Relaxed structures: InSe

Hydrostatic pressure was applied to InSe. The atoms and the lattice relaxed at each pressure.

InSe (R3m), relaxed in LDA (VASP):
{"group": "R3m", "cell": {"a": 3.978, "c": 24.4}, "sites": [["In", "3a", 0, 0, 0.1105], ["In", "3a", 0, 0, 0.998], ["Se", "3a", 0, 0, 0.2793], ["Se", "3a", 0, 0, 0.4959]]}

InSe (R3m), at 1.5 GPa, relaxed in r2SCAN+D3(BJ) (VASP):
{"group": "R3m", "cell": {"a": 3.982, "c": 24.607}, "sites": [["In", "3a", 0, 0, 0.1103], ["In", "3a", 0, 0, 0.9981], ["Se", "3a", 0, 0, 0.2797], ["Se", "3a", 0, 0, 0.4955]]}

InSe (R3m), at 1.5 GPa, relaxed in rev-vdW-DF2 (Quantum ESPRESSO):
{"group": "R3m", "cell": {"a": 4.009, "c": 24.499}, "sites": [["In", "3a", 0, 0, 0.1108], ["In", "3a", 0, 0, 0.9976], ["Se", "3a", 0, 0, 0.2781], ["Se", "3a", 0, 0, 0.4971]]}

InSe (R3m), at 1.5 GPa, relaxed in LDA (VASP):
{"group": "R3m", "cell": {"a": 3.938, "c": 23.87}, "sites": [["In", "3a", 0, 0, 0.0028], ["In", "3a", 0, 0, 0.8888], ["Se", "3a", 0, 0, 0.5017], ["Se", "3a", 0, 0, 0.7231]]}

InSe (R3m), at 1.5 GPa, relaxed in r2SCAN+D4 (VASP):
{"group": "R3m", "cell": {"a": 3.987, "c": 24.706}, "sites": [["In", "3a", 0, 0, 0.0017], ["In", "3a", 0, 0, 0.8898], ["Se", "3a", 0, 0, 0.5049], ["Se", "3a", 0, 0, 0.7199]]}

InSe (R3m), at 1.5 GPa, relaxed in HSE06+D3(BJ) (VASP):
{"group": "R3m", "cell": {"a": 3.94, "c": 24.086}, "sites": [["In", "3a", 0, 0, 0.0027], ["In", "3a", 0, 0, 0.8889], ["Se", "3a", 0, 0, 0.5027], ["Se", "3a", 0, 0, 0.7221]]}

InSe (R3m), at 3 GPa, relaxed in r2SCAN+D3(BJ) (VASP):
{"group": "R3m", "cell": {"a": 3.945, "c": 24.205}, "sites": [["In", "3a", 0, 0, 0.0024], ["In", "3a", 0, 0, 0.8892], ["Se", "3a", 0, 0, 0.5028], ["Se", "3a", 0, 0, 0.722]]}

InSe (R3m), at 3 GPa, relaxed in rev-vdW-DF2 (Quantum ESPRESSO):
{"group": "R3m", "cell": {"a": 3.966, "c": 24.114}, "sites": [["In", "3a", 0, 0, 0.1112], ["In", "3a", 0, 0, 0.9971], ["Se", "3a", 0, 0, 0.2764], ["Se", "3a", 0, 0, 0.4988]]}

InSe (R3m), at 3 GPa, relaxed in LDA (VASP):
{"group": "R3m", "cell": {"a": 3.902, "c": 23.558}, "sites": [["In", "3a", 0, 0, 0.1115], ["In", "3a", 0, 0, 0.9968], ["Se", "3a", 0, 0, 0.2755], ["Se", "3a", 0, 0, 0.4998]]}

InSe (R3m), at 3 GPa, relaxed in r2SCAN+D4 (VASP):
{"group": "R3m", "cell": {"a": 3.95, "c": 24.265}, "sites": [["In", "3a", 0, 0, 0.0023], ["In", "3a", 0, 0, 0.8893], ["Se", "3a", 0, 0, 0.5031], ["Se", "3a", 0, 0, 0.7217]]}

InSe (R3m), at 3 GPa, relaxed in HSE06+D3(BJ) (VASP):
{"group": "R3m", "cell": {"a": 3.905, "c": 23.76}, "sites": [["In", "3a", 0, 0, 0.003], ["In", "3a", 0, 0, 0.8886], ["Se", "3a", 0, 0, 0.5012], ["Se", "3a", 0, 0, 0.7235]]}

InSe (R3m), at 4.5 GPa, relaxed in r2SCAN+D3(BJ) (VASP):
{"group": "R3m", "cell": {"a": 3.91, "c": 23.926}, "sites": [["In", "3a", 0, 0, 0.1111], ["In", "3a", 0, 0, 0.9973], ["Se", "3a", 0, 0, 0.2768], ["Se", "3a", 0, 0, 0.4984]]}

InSe (R3m), at 4.5 GPa, relaxed in rev-vdW-DF2 (Quantum ESPRESSO):
{"group": "R3m", "cell": {"a": 3.927, "c": 23.853}, "sites": [["In", "3a", 0, 0, 0.1114], ["In", "3a", 0, 0, 0.9969], ["Se", "3a", 0, 0, 0.2752], ["Se", "3a", 0, 0, 0.5001]]}

InSe (R3m), at 4.5 GPa, relaxed in LDA (VASP):
{"group": "R3m", "cell": {"a": 3.868, "c": 23.339}, "sites": [["In", "3a", 0, 0, 0.0033], ["In", "3a", 0, 0, 0.8884], ["Se", "3a", 0, 0, 0.4991], ["Se", "3a", 0, 0, 0.7256]]}

InSe (R3m), at 4.5 GPa, relaxed in r2SCAN+D4 (VASP):
{"group": "R3m", "cell": {"a": 3.917, "c": 23.97}, "sites": [["In", "3a", 0, 0, 0.0027], ["In", "3a", 0, 0, 0.889], ["Se", "3a", 0, 0, 0.5018], ["Se", "3a", 0, 0, 0.723]]}

InSe (R3m), at 4.5 GPa, relaxed in HSE06+D3(BJ) (VASP):
{"group": "R3m", "cell": {"a": 3.871, "c": 23.542}, "sites": [["In", "3a", 0, 0, 0.1116], ["In", "3a", 0, 0, 0.9968], ["Se", "3a", 0, 0, 0.2754], ["Se", "3a", 0, 0, 0.4998]]}
